Computed properties of RuCoCu2Al6 (P3m1)

The starting structure is that of CoCu3Al6 (P3m1), with 1/3 of the Cu replaced by Ru in one ordered arrangement.

We optimised the atoms and lattice with plane-wave r2SCAN in our DFT code, keeping the symmetry. For comparison we relaxed it with PBEsol (our DFT code) and the machine-learned potential MACE-MPA-0.

Computing times, on virtual CPUs of a shared AMD EPYC server
Method | k-points | One run
r2SCAN (our DFT code) | 8×8×3 | 39 s on 1 CPU
r2SCAN (VASP) | 8×8×3 | not given
PBEsol (our DFT code) | 8×8×3 | 26 s on 1 CPU
SCAN+rVV10 (VASP) | 8×8×3 | not given
r2SCAN (our DFT code, second run) | 8×8×3 | 23 s on 1 CPU
HSE06 (our DFT code) | 8×8×3 | 79 s on 4 CPUs
MACE-MPA-0 | n/a | under 1 s on 1 CPU
One run is the wall time to compute the 10-atom cell from scratch, at fixed geometry with those k-points, plus any analysis of its bands, orbitals and charges, which differs between methods.

The properties listed below are for a state with no moment on Co. The density of states is a broadened average over interpolated bands, and can be 20% or more from the value at the Fermi level itself.

The crystal is trigonal (P3m1). Its primitive cell in POSCAR format:
RuCoCu2Al6
1.0
4.0967 0 0
-2.0484 3.5479 0
0 0 9.9776
Al Co Cu Ru
6 1 2 1
Direct
0 0 0.1885
0 0 0.6765
0.3333 0.6667 0.3299
0.3333 0.6667 0.8239
0.6667 0.3333 0.9848
0.6667 0.3333 0.4772
0 0 0.4323
0.3333 0.6667 0.0826
0.3333 0.6667 0.5726
0 0 0.9316

Property | r2SCAN | PBEsol | MACE-MPA-0
Formation energy (eV/atom) | −0.418 | −0.402 | −0.416
Volume per atom (Å³) | 14.50 | 14.43 | 14.76
Bulk modulus (GPa) | n/a | 133 | 132
Density of states at E_F (states/eV per atom) | 0.33 | 0.35 | n/a
Shear modulus (GPa) | n/a | 79 | 75
Debye temperature from elasticity (K) | n/a | 530 | 521
Highest phonon at Γ (cm⁻¹) | n/a | 392 | 364

It has no band gap in r2SCAN. It has none in HSE06 either.

At 0 K, PBEsol finds no imaginary vibration at the zone centre.